Relaxed structures: AgHf2Sb3

In AgHf2Sb3, one Hf atom in 8 was replaced by Y or Nb. All runs used one cell of 24 atoms, in which the atoms and the lattice relaxed.

Y substituting for Hf in AgHf2Sb3 (P-4m2), 1 in 8, relaxed in PBEsol:
24
Lattice="0 7.9139 0 -8.0101 0 0 4.0051 3.957 8.51" pbc="T T T"
Sb -6.05 5.935 0.042
Sb -1.96 5.935 0.042
Ag 0 0.028 0.053
Ag 0 3.929 0.053
Ag -4.005 3.985 0.071
Ag -4.005 7.886 0.071
Hf -6.012 3.955 2.295
Hf -1.998 3.955 2.295
Hf -6.012 7.915 2.295
Hf -1.998 7.915 2.295
Sb 0 1.978 2.965
Sb -4.005 1.978 3.212
Sb -4.005 5.935 3.173
Sb 0 5.935 3.231
Sb -2.071 4.01 5.3
Sb 2.071 4.01 5.3
Sb -2.071 7.861 5.3
Sb 2.071 7.861 5.3
Y 0 9.892 6.133
Hf 0 5.935 6.214
Hf -4.005 9.892 6.237
Hf -4.005 5.935 6.256
Sb -1.961 5.935 8.482
Sb 1.961 5.935 8.482

Nb substituting for Hf in AgHf2Sb3 (P-4m2), 1 in 8, relaxed in PBEsol:
24
Lattice="0 7.9016 0 -7.8403 0 0 3.9202 3.9508 8.463" pbc="T T T"
Sb -5.891 1.975 0.018
Sb -1.949 1.975 0.018
Hf -5.866 3.949 2.275
Hf -1.974 3.949 2.275
Hf -5.866 7.903 2.275
Hf -1.974 7.903 2.275
Sb 0 5.926 3.13
Sb -3.92 1.975 3.185
Sb -3.92 5.926 3.213
Sb 0 1.975 3.265
Sb -1.925 3.921 5.29
Sb 1.925 3.921 5.29
Sb -1.925 7.932 5.29
Sb 1.925 7.932 5.29
Hf -3.92 5.926 6.202
Hf 0 5.926 6.186
Hf -3.92 9.877 6.192
Nb 0 9.877 6.21
Ag 0 3.962 8.409
Ag 0 7.89 8.409
Sb -1.923 9.877 8.434
Sb 1.923 9.877 8.434
Ag -3.92 7.923 8.459
Ag -3.92 11.831 8.459
